Relaxed structures: InGaPSb

In InGaPSb, every P atom was replaced by N or As. Each began in the structure of InGaPSb, and the atoms and the lattice relaxed within its symmetry.

InGaAsSb (R3m), held on the lattice of InGaPSb, relaxed in PBE (VASP):
{"group": "R3m", "cell": {"a": 4.287, "c": 21.426}, "sites": [["As", "3a", 0, 0, 0.3705], ["Ga", "3a", 0, 0, 0.0049], ["In", "3a", 0, 0, 0.4932], ["Sb", "3a", 0, 0, 0.8814]]}
